Tetragonal RbMg4Sb3 from first principles

The starting structure is a calculated one, made by putting other elements into a structure from the Materials Project or the Crystallography Open Database and relaxing it with the learned potential PET-OMat.

How was it computed?
VASP relaxed the cell in r2SCAN, with PBE PAW potentials (Mg, Rb_sv, Sb), a 450 eV cutoff, Gaussian smearing of 0.02 eV. That geometry also served for the hybrid HSE06 (VASP).

Computing times, on virtual CPUs of a shared AMD EPYC server
Method | k-points | One run
r2SCAN (VASP) | 5×5×2 | not given
r2SCAN+D4 (VASP) | 5×5×2 | not given
TASK (GPAW) | 5×5×2 | 4.1 min on 2 CPUs
HSE03 (VASP) | 3×3×1 | not given
HSE06 (VASP) | 4×4×2 | not given
One run is the wall time to compute the 8-atom cell from scratch, at fixed geometry with those k-points, plus any analysis of its bands, orbitals and charges, which differs between methods. Semilocal runs correct the energies, forces and stresses of HSE06 (VASP) for a coarse k-mesh, and a single run's time leaves them out.

Spin-orbit coupling is left out of the properties listed below, though the crystal holds Sb. For the thermal conductivity, force constants were fitted to randomly displaced supercells, with k-meshes of their own, for the phonons' Boltzmann equation with three-phonon, four-phonon and isotope scattering. The crystal is perfect, ordered and at its 0 K volume, and conduction and scattering by electrons are left out. With r2SCAN or PBEsol, half of about 90 measured crystals came within a fifth and nine in ten within a factor of 2, not counting the softest and most anharmonic, for which no value is given. Heat that tunnels between modes is added, by Wigner's formula. Where no program gave Born charges under r2SCAN, PBEsol's were used, which in eleven tests changed a value by up to 4%. A learned potential lacks long-range dipole forces, and is typically 10 to 25% from DFT. The HSE06 k-mesh is coarse, which can put its gap about 0.05 eV off.

What does the calculation predict?
Method | Band gap (eV) | Formation energy (eV/atom) | Volume per atom (Å³) | Mean lattice thermal conductivity at 300 K (W/(m K))
r2SCAN | 1.16 | −0.610 | 31.39 | 1.66
HSE06 | 1.34 | n/a | n/a | n/a

In r2SCAN the gap is indirect; the valence edge is mainly Sb p; the conduction edge is mainly Mg p and Sb s. The machine-learned potential PET-OMat-S disagrees on the mean lattice thermal conductivity at 300 K, giving 1.02 W/(m K). TASK in the program GPAW disagrees on the band gap, giving 1.83 eV.

What is known of its stability?
At 0 K, r2SCAN finds no imaginary vibration at the zone centre.

Where are the atoms?
data_RbMg4Sb3
_symmetry_space_group_name_H-M 'P4/mmm'
_symmetry_Int_Tables_number 123
_cell_length_a 4.716
_cell_length_b 4.716
_cell_length_c 11.293
_cell_angle_alpha 90
_cell_angle_beta 90
_cell_angle_gamma 90
loop_
_atom_site_label
_atom_site_fract_x
_atom_site_fract_y
_atom_site_fract_z
Mg1 0 0.5 0.3384
Rb1 0 0 0
Sb1 0 0 0.5
Sb2 0.5 0.5 0.2019